Relaxed structures: La5ZnPb3

One point defect at a time was put into La5ZnPb3: Zn vacancy; La-on-Zn antisite; Pb-on-Zn antisite. The perfect cell has 36 atoms. Its lattice was held, and the atoms relaxed.

A neutral Zn vacancy in La5ZnPb3 (P63/mcm), 36-atom cell, relaxed in r2SCAN:
{"group": "P-31m", "cell": {"a": 9.824, "c": 13.96}, "sites": [["La", "2c", "1/3", "2/3", 0], ["La", "2d", "1/3", "2/3", 0.5], ["La", "4h", "1/3", "2/3", 0.2515], ["La", "6k", 0, 0.2511, 0.1236], ["La", "6k", 0, 0.2723, 0.6244], ["Pb", "6k", 0, 0.3744, 0.3741], ["Pb", "6k", 0, 0.3856, 0.8759], ["Zn", "1b", 0, 0, 0.5], ["Zn", "2e", 0, 0, 0.276]]}

A neutral Zn vacancy in La5ZnPb3 (P63/mcm), 36-atom cell, relaxed in PBEsol:
{"group": "P-31m", "cell": {"a": 9.736, "c": 13.453}, "sites": [["La", "2c", "1/3", "2/3", 0], ["La", "2d", "1/3", "2/3", 0.5], ["La", "4h", "1/3", "2/3", 0.2514], ["La", "6k", 0, 0.2531, 0.1241], ["La", "6k", 0, 0.282, 0.6237], ["Pb", "6k", 0, 0.368, 0.3726], ["Pb", "6k", 0, 0.3849, 0.8765], ["Zn", "1b", 0, 0, 0.5], ["Zn", "2e", 0, 0, 0.2843]]}

A neutral La-on-Zn antisite in La5ZnPb3 (P63/mcm), 36-atom cell, relaxed in r2SCAN:
{"group": "P-31m", "cell": {"a": 9.824, "c": 13.96}, "sites": [["La", "1a", 0, 0, 0], ["La", "2c", "1/3", "2/3", 0], ["La", "2d", "1/3", "2/3", 0.5], ["La", "4h", "1/3", "2/3", 0.2576], ["La", "6k", 0, 0.2632, 0.6252], ["La", "6k", 0, 0.3027, 0.1354], ["Pb", "6k", 0, 0.3574, 0.8795], ["Pb", "6k", 0, 0.3796, 0.3781], ["Zn", "1b", 0, 0, 0.5], ["Zn", "2e", 0, 0, 0.2322]]}

A neutral La-on-Zn antisite in La5ZnPb3 (P63/mcm), 36-atom cell, relaxed in PBEsol:
{"group": "P-31m", "cell": {"a": 9.736, "c": 13.453}, "sites": [["La", "1a", 0, 0, 0], ["La", "2c", "1/3", "2/3", 0], ["La", "2d", "1/3", "2/3", 0.5], ["La", "4h", "1/3", "2/3", 0.257], ["La", "6k", 0, 0.2679, 0.6272], ["La", "6k", 0, 0.3151, 0.1333], ["Pb", "6k", 0, 0.3477, 0.8794], ["Pb", "6k", 0, 0.3766, 0.3809], ["Zn", "1b", 0, 0, 0.5], ["Zn", "2e", 0, 0, 0.237]]}

A neutral Pb-on-Zn antisite in La5ZnPb3 (P63/mcm), 36-atom cell, relaxed in r2SCAN:
{"group": "P-31m", "cell": {"a": 9.824, "c": 13.96}, "sites": [["La", "2c", "1/3", "2/3", 0], ["La", "2d", "1/3", "2/3", 0.5], ["La", "4h", "1/3", "2/3", 0.2538], ["La", "6k", 0, 0.2659, 0.626], ["La", "6k", 0, 0.268, 0.1246], ["Pb", "1a", 0, 0, 0], ["Pb", "6k", 0, 0.3773, 0.3762], ["Pb", "6k", 0, 0.3814, 0.8732], ["Zn", "1b", 0, 0, 0.5], ["Zn", "2e", 0, 0, 0.2511]]}

A neutral Pb-on-Zn antisite in La5ZnPb3 (P63/mcm), 36-atom cell, relaxed in PBEsol:
{"group": "P-31m", "cell": {"a": 9.736, "c": 13.453}, "sites": [["La", "2c", "1/3", "2/3", 0], ["La", "2d", "1/3", "2/3", 0.5], ["La", "4h", "1/3", "2/3", 0.2539], ["La", "6k", 0, 0.2721, 0.6256], ["La", "6k", 0, 0.2755, 0.1257], ["Pb", "1a", 0, 0, 0], ["Pb", "6k", 0, 0.3731, 0.3763], ["Pb", "6k", 0, 0.3753, 0.8734], ["Zn", "1b", 0, 0, 0.5], ["Zn", "2e", 0, 0, 0.248]]}
